LaZnGe3 (I-4m2)

This crystal was built from LaZnGa3 (I-4m2) by replacing Ga by Ge.

Method
The DFT code relaxed the cell in PBEsol, with the DFT code's soft PAW datasets, plane waves to 420 eV, Gaussian smearing of 0.1 eV. A copy was also relaxed with the hybrid HSE06.

Computing times, on virtual CPUs of a shared AMD EPYC server
Method | k-points | One run
PBEsol | 10×10×10 | 50 s on 1 CPU
r2SCAN | 10×10×10 | 82 s on 1 CPU
HSE06 | 8×8×8 | 77 s on 6 CPUs
One run is the wall time to compute the 5-atom cell from scratch, at fixed geometry with those k-points, plus any analysis of its bands, orbitals and charges, which differs between methods.

A machine-learned potential finds that this structure, once disturbed, distorts and gains at least 23 meV per atom. The plasma energy is the unscreened one, from the bands' slopes on the Fermi surface, which was sampled on a fine grid of its own, and not on the k-mesh. It is not the plasmon's energy, which is shifted by transitions between bands. Among metals that have been measured, Drude fits to optical data mostly come within 10% of such values for simple and noble metals. They are up to about 40% lower for transition metals and their compounds, and lower still for strongly correlated ones. The mean over directions is a root mean square. The product ρλ of resistivity and mean free path follows from the Fermi surface alone, which was sampled on a fine grid of its own, and not on the k-mesh. It assumes one mean free path λ for all electrons, and gives neither ρ nor λ by itself. The smaller it is, the less resistivity a thin film's or wire's surfaces add. As a guide to real films it is rough: among metals that have been measured, fits to resistivity against thickness match it for some, and are larger for most, at times tenfold. The mean over directions is a harmonic one. HSE06 tends to make a metal's bands too wide and its moments too large, so a GGA is often nearer to measurement.

Properties
Property | PBEsol | HSE06
Formation energy (eV/atom) | −0.343 | −0.303
Volume per atom (Å³) | 20.57 | 21.35
Drude plasma energy (mean over directions), in eV | 4.76 | n/a
Resistivity times mean free path, ρλ (mean over directions), in 10⁻¹⁶ Ω m² | 14.7 | n/a

It has no band gap in PBEsol. It has none in HSE06 either.

Stability
At 0 K, PBEsol finds almost no stiffness against one strain.

Structure
{"space_group": "I-4m2 (No. 119)", "abc_angstrom": [4.329, 4.329, 10.975], "angles": [90, 90, 90], "sites": [["Zn", "2c", 0, 0.5, 0.25], ["Ge", "2d", 0.5, 0, 0.25], ["Ge", "4e", 0, 0, 0.3825], ["La", "2a", 0, 0, 0]]}